Relaxed structures: Y3Co3In

One point defect at a time was put into Y3Co3In: Y-on-Co antisite (next to 1 Co); Co-on-In antisite. The perfect cell has 42 atoms. Its lattice was held, and the atoms relaxed.

A neutral Y-on-Co antisite (next to 1 Co) in Y3Co3In (Cmcm), 42-atom cell, spin-polarized, relaxed in r2SCAN:
42
Lattice="6.4747 -5.0494 0 -6.4747 -5.0494 0 0 0 -13.0543" pbc="T T T"
In 2.158 -5.065 -13.051
In -2.158 -5.05 -13.019
In -0.001 -0.001 -13.019
Y 0.009 -7.112 -11.708
Co -4.316 -4.1 -11.662
Co 0.018 -4.111 -11.687
Co 4.298 -4.111 -11.687
Y -2.168 -2.063 -11.708
Y 2.158 -2.033 -11.707
Co -2.169 -7.942 -9.851
Co 0.011 -2.893 -9.851
Y -0.011 -9.977 -9.809
Co 2.158 -7.988 -9.786
Y -2.147 -4.928 -9.809
Y 2.158 -4.945 -9.819
Co 0.02 -4.054 -7.98
Co 4.297 -4.054 -7.98
Y 2.158 -2.033 -8.026
Y 0.013 -7.081 -7.936
Co -4.316 -4.102 -7.89
Y -2.171 -2.031 -7.936
In -2.088 -5.026 -6.613
In 2.158 -4.956 -6.557
In 6.405 -5.026 -6.613
Y 2.158 -7.821 -5.26
Y -2.076 -8.126 -5.218
Y -0.082 -3.076 -5.218
Co -0.026 -6.022 -5.142
Co 4.343 -6.022 -5.142
Y -4.316 -5.765 -4.791
Co 0.058 -7.227 -3.254
Co -2.217 -2.177 -3.254
Y 2.158 -5.2 -3.238
Y -1.815 -5.113 -3.103
Y 6.132 -5.113 -3.103
Co 2.158 -2.534 -3.134
Co -4.316 -5.957 -1.569
Y 2.158 -8.113 -1.382
Y -2.194 -8.024 -1.272
Co 0.026 -6.066 -1.332
Co 4.29 -6.066 -1.332
Y 0.036 -2.974 -1.272

A neutral Y-on-Co antisite (next to 1 Co) in Y3Co3In (Cmcm), 42-atom cell, spin-polarized, relaxed in PBEsol:
42
Lattice="6.3207 -4.9218 0 -6.3207 -4.9218 0 0 0 -12.9234" pbc="T T T"
In -0.009 -9.833 -12.882
In -2.098 -4.911 -12.882
In 2.107 -4.94 -12.92
Y 0.011 -6.91 -11.587
Co -4.214 -3.992 -11.597
Co 0.013 -3.991 -11.597
Co 4.2 -3.991 -11.597
Y -2.118 -1.989 -11.587
Y 2.107 -1.967 -11.597
Y -0.028 -9.753 -9.721
Co 2.107 -7.759 -9.727
Co -2.11 -7.742 -9.736
Y 2.107 -4.852 -9.726
Y -2.079 -4.831 -9.721
Co 0.003 -2.82 -9.736
Y 2.107 -1.982 -8.015
Y 0.03 -6.902 -7.855
Co 0.023 -3.976 -7.869
Co 4.191 -3.975 -7.869
Y -2.137 -1.98 -7.855
Co -4.214 -3.989 -7.84
In -2.027 -4.931 -6.588
In 6.241 -4.931 -6.588
In 2.107 -4.789 -6.448
Y 2.107 -7.694 -5.166
Y -1.929 -7.97 -5.091
Co -0.009 -5.843 -5.119
Co 4.223 -5.843 -5.119
Y -0.178 -3.048 -5.091
Y -4.214 -5.905 -5.019
Co 0.02 -6.999 -3.188
Y 2.107 -5.002 -3.218
Co -2.127 -2.078 -3.188
Y -1.962 -4.999 -3.075
Y 6.176 -4.999 -3.075
Co 2.107 -2.268 -2.991
Y 2.107 -7.888 -1.39
Y -2.132 -7.849 -1.307
Co -0.006 -5.862 -1.298
Co 4.219 -5.862 -1.298
Co -4.214 -5.784 -1.299
Y 0.025 -2.928 -1.307

A neutral Co-on-In antisite in Y3Co3In (Cmcm), 42-atom cell, spin-polarized, relaxed in r2SCAN:
{"group": "C2/m", "cell": {"a": 10.099, "b": 12.949, "c": 13.054, "beta": 90.0}, "sites": [["Co", "2a", 0, 0, 0], ["Co", "4i", 0.0875, 0.5, 0.1077], ["Co", "4i", 0.088, 0.5, 0.3983], ["Co", "4i", 0.1995, 0.5, 0.2521], ["Co", "8j", 0.0713, 0.1549, 0.0812], ["Co", "8j", 0.0928, 0.1659, 0.3875], ["Co", "8j", 0.1887, 0.1653, 0.2336], ["In", "2c", 0, 0, 0.5], ["In", "4g", 0, 0.3375, 0], ["In", "4h", 0, 0.3306, 0.5], ["Y", "4i", 0.0009, 0, 0.2427], ["Y", "4i", 0.2105, 0.5, 0.6066], ["Y", "4i", 0.2155, 0.5, 0.9041], ["Y", "8j", 0.0015, 0.3332, 0.25], ["Y", "8j", 0.2069, 0.1662, 0.6033], ["Y", "8j", 0.2124, 0.1672, 0.8922]]}

A neutral Co-on-In antisite in Y3Co3In (Cmcm), 42-atom cell, spin-polarized, relaxed in PBEsol:
{"group": "C2/m", "cell": {"a": 9.844, "b": 12.641, "c": 12.923, "beta": 90.0}, "sites": [["Co", "2a", 0, 0, 0], ["Co", "4i", 0.0898, 0.5, 0.3989], ["Co", "4i", 0.0911, 0.5, 0.1043], ["Co", "4i", 0.203, 0.5, 0.2524], ["Co", "8j", 0.0796, 0.1548, 0.0904], ["Co", "8j", 0.0939, 0.1664, 0.3916], ["Co", "8j", 0.2006, 0.1666, 0.2409], ["In", "2c", 0, 0, 0.5], ["In", "4g", 0, 0.3335, 0], ["In", "4h", 0, 0.3317, 0.5], ["Y", "4i", 0.0032, 0, 0.2453], ["Y", "4i", 0.2056, 0.5, 0.6065], ["Y", "4i", 0.2101, 0.5, 0.8996], ["Y", "8j", 0.0039, 0.3329, 0.2488], ["Y", "8j", 0.2042, 0.1624, 0.8958], ["Y", "8j", 0.2047, 0.1663, 0.6048]]}
